Relaxed structures: HfTiCSi

In HfTiCSi, every Ti atom was replaced by Nb or W. Each began in the structure of HfTiCSi, and the atoms and the lattice relaxed within its symmetry.

HfNbCSi (R3m), unstable to distortion according to a learned potential, relaxed in r2SCAN (VASP):
{"group": "R3m", "cell": {"a": 3.231, "c": 19.635}, "sites": [["C", "3a", 0, 0, 0.2483], ["Hf", "3a", 0, 0, 0.9784], ["Nb", "3a", 0, 0, 0.5201], ["Si", "3a", 0, 0, 0.7531]]}
